Hexagonal Ba2Sr2Ni3F14 from first principles

The starting structure is that of Sr4Zn3F14 (P-62m), with Zn replaced by Ni, and the Sr on one of its sites replaced by Ba.

VASP relaxed the atoms and the lattice in PBE+U, with PBE PAW potentials (F, Ni_pv, Sr_sv, Ba_sv_GW), a 520 eV cutoff, Gaussian smearing of 0.05 eV, U = 6.2 eV on Ni d and 4×4×3 k-points along the computed cell's own vectors. r2SCAN was run once at that geometry, with no U, from the same starting spins. The spins are collinear and spin–orbit coupling is left out, so no moment has an orbital part. An atom's moment is the part within a sphere round it, so the atoms' moments needn't add up to the cell's. In a test, such moments on V to Ni lay typically 0.2 to 0.4 μB from measured ordered moments. In a test, a search of spin orders like the one below ended with antiparallel spins for three in four known antiferromagnets, and with parallel ones for seven in eight ferromagnets.

Computing times, on virtual CPUs of a shared Intel Xeon server
Method | k-points | Work | Runs | Total CPU time
PBE+U (VASP) | 4×4×3 | 1 cell of 21 atoms, relaxed | 4 | 2.3 h
r2SCAN (VASP) | 4×4×3 | 1 cell of 21 atoms, fixed geometry | 1 | 2.5 h
A total includes any relaxation, mostly from another method's geometry, and further runs for band edges, spin states, other properties or references, whose cells and meshes can differ.

The PBE+U formation energy is against the pure elements, each relaxed by the same method but with no U on Ni. It includes the fitted corrections of Wang et al. (2021) that the Materials Project uses: −0.462 eV for each F and −2.541 eV for each Ni. In a test on known compounds, such values lay typically 0.05 eV per atom from measured enthalpies, and over 0.18 in one case of ten. It doesn't show whether the crystal is stable against other compounds.

The crystal is hexagonal (P-62m). Its 21-atom cell in JSON:
{"lattice_angstrom": [[6.9631, 0.0, 0.0], [-3.4816, 6.0302, 0.0], [0.0, 0.0, 7.3704]], "species": ["F", "F", "F", "F", "F", "F", "F", "F", "F", "F", "F", "F", "F", "F", "Ni", "Ni", "Ni", "Sr", "Sr", "Ba", "Ba"], "fractional": [[0.2401, 0.0, 0.0], [0.0, 0.6037, 0.7417], [0.3963, 0.3963, 0.7417], [0.6667, 0.3333, 0.0], [0.3333, 0.6667, 0.0], [0.6037, 0.0, 0.7417], [0.7599, 0.7599, 0.0], [0.7512, 0.7512, 0.5], [0.0, 0.2488, 0.5], [0.2488, 0.0, 0.5], [0.6037, 0.0, 0.2583], [0.0, 0.6037, 0.2583], [0.3963, 0.3963, 0.2583], [0.0, 0.2401, 0.0], [0.5271, 0.0, 0.0], [0.4729, 0.4729, 0.0], [0.0, 0.5271, 0.0], [0.0, 0.0, 0.2577], [0.0, 0.0, 0.7423], [0.3333, 0.6667, 0.5], [0.6667, 0.3333, 0.5]]}

Spin moments in μB, in the same order of atoms:
PBE+U: 0.03 −0.02 0.02 0.02 0.02 0.02 0.03 0.00 0.00 0.00 0.02 −0.02 0.02 −0.02 1.84 1.84 −1.84 0.00 0.00 0.00 0.00
r2SCAN: 0.05 −0.03 0.03 0.03 0.03 0.03 0.05 0.00 0.00 0.00 0.03 −0.03 0.03 −0.04 1.76 1.76 −1.76 0.00 0.00 0.00 0.00

Property | Method and value
Net spin moment of the 21-atom cell | PBE+U gives 2.00 μB, r2SCAN gives 2.00 μB
Formation energy | PBE+U gives −3.402 eV/atom
Volume | PBE+U gives 14.74 Å³ per atom

In PBE+U the state given has antiparallel spins that don't cancel, and a gap at the computed k-points. Its spins started with sizes of 3 μB on Ni. The crystal was first relaxed from a start with parallel spins, and one other pattern of signs was then tried at that geometry. That lay 3 meV per atom of Ni below the first state, so it was relaxed in its turn and is the one given. The first had parallel spins, with a net moment of 6.00 μB for this cell. So small a difference leaves the true order open. The relaxation kept the symmetry of the atoms and their starting spins. Any distortions of under 0.02 Å were then averaged out.